Monoclinic TaNb2Se6H3 from first principles

TaNb2Se6H3 was derived from TaSe2H (R3m) by replacing 66.7% of the Ta by Nb in an ordered pattern, then rearranging the Ta and Nb atoms into a pattern of space group Cc.

Structure relaxed by HSE06+D3 in the program VASP. Also run on that structure: r2SCAN+rVV10 (VASP). Relaxed separately: r2SCAN+D3(BJ) (our DFT code).

Computing times, on virtual CPUs of a shared AMD EPYC server
Method | k-points | One run
HSE06+D3 (VASP) | 3×3×2 | not given
r2SCAN+D3(BJ) (our DFT code) | 4×4×2 | 87 s on 2 CPUs
r2SCAN+rVV10 (VASP) | 4×4×2 | not given
HLE17 (VASP) | 4×4×2 | not given
B1WC (VASP) | 2×2×1 | not given
One run is the wall time to compute the 24-atom cell from scratch, at fixed geometry with those k-points, plus any analysis of its bands, orbitals and charges, which differs between methods. Semilocal runs correct the energies, forces and stresses of HSE06+D3 (VASP) for a coarse k-mesh, and a single run's time leaves them out.

HSE06+D3 (VASP): In tests on layered crystals, this functional mostly had a layer's own lattice within 1%, but put the layers 2 to 3% too far apart. The HSE06+D3 k-mesh is coarse, which can put its gap about 0.05 eV off.

data_TaNb2Se6H3
_symmetry_space_group_name_H-M 'Cc'
_symmetry_Int_Tables_number 9
_cell_length_a 5.876
_cell_length_b 10.177
_cell_length_c 13.533
_cell_angle_alpha 90
_cell_angle_beta 98.33
_cell_angle_gamma 90
loop_
_atom_site_label
_atom_site_fract_x
_atom_site_fract_y
_atom_site_fract_z
H1 0.2494 0.7493 0.0002
H2 0.2494 0.084 0.0002
H3 0.2513 0.4167 0.0002
Se1 0.1266 0.2501 0.1299
Se2 0.1266 0.5832 0.1299
Se3 0.127 0.0834 0.6299
Se4 0.0402 0.0833 0.37
Se5 0.0398 0.4168 0.3701
Se6 0.0398 0.7499 0.37
Ta1 0.4166 0.0834 0.4999
Nb1 0.4166 0.4167 0.4999
Nb2 0.4166 0.25 0.9999

Method | Band gap (eV) | Formation energy (eV/atom) | Volume per atom (Å³) | Harmonic-mean electron mass (m_e)
HSE06+D3 | 2.12 | n/a | 16.68 | n/a
r2SCAN+D3(BJ) | 1.63 | −0.874 | 16.80 | 0.615
r2SCAN+rVV10 | 1.69 | n/a | n/a | n/a

In HSE06+D3 the gap is indirect.

At 0 K, rVV10 in our DFT code finds no imaginary vibration at the zone centre.